Relaxed structures: Cu6Zn

Films of Cu6Zn with (100) faces were cut to different thicknesses. Each has the bulk's composition, and bare surfaces. Indices refer to the conventional cell of the ordered crystal (C2/m). On the cubic axes of the simpler crystal in which Cu and Zn aren't told apart, (100) is of the type {211}. The in-plane lattice was held at the bulk's, and all atoms relaxed.

The (100) surface of Cu6Zn (C2/m), 5.1 Å film, relaxed in PBEsol (GPAW):
7
Lattice="2.5507 0 0 0 6.2421 0 0 0 17.4372" pbc="T T F"
Cu 1.275 1.017 6.624
Cu 0 5.215 7.272
Cu 1.275 3.175 7.933
Zn 0 1.059 8.719
Cu 1.275 5.186 9.505
Cu 0 3.146 10.165
Cu 1.275 1.102 10.813

The (100) surface of Cu6Zn (C2/m), 10.3 Å film, relaxed in PBEsol (GPAW):
14
Lattice="2.5507 0 0 0 6.2421 0 0 0 22.572" pbc="T T F"
Cu 1.275 1.017 6.645
Cu 0 5.219 7.264
Cu 1.275 3.181 7.925
Zn 0 1.112 8.752
Cu 1.275 5.215 9.449
Cu 0 3.17 10.192
Cu 1.275 1.067 10.935
Cu 0 5.232 11.637
Cu 1.275 3.13 12.38
Cu 0 1.084 13.123
Zn 1.275 5.188 13.82
Cu 0 3.119 14.647
Cu 1.275 1.081 15.308
Cu 0 5.283 15.928

The (100) surface of Cu6Zn (C2/m), 15.4 Å film, relaxed in PBEsol (GPAW):
21
Lattice="2.5507 0 0 0 6.2421 0 0 0 27.7068" pbc="T T F"
Cu 1.275 1.068 6.616
Cu 0 5.269 7.236
Cu 1.275 3.227 7.906
Zn 0 1.147 8.73
Cu 1.275 5.249 9.431
Cu 0 3.199 10.175
Cu 1.275 1.095 10.92
Cu 0 5.257 11.626
Cu 1.275 3.163 12.369
Cu 0 1.099 13.119
Zn 1.275 5.24 13.853
Cu 0 3.139 14.588
Cu 1.275 1.075 15.338
Cu 0 5.223 16.081
Cu 1.275 3.143 16.787
Cu 0 1.039 17.532
Cu 1.275 5.232 18.276
Zn 0 3.091 18.976
Cu 1.275 1.011 19.801
Cu 0 5.211 20.471
Cu 1.275 3.17 21.091
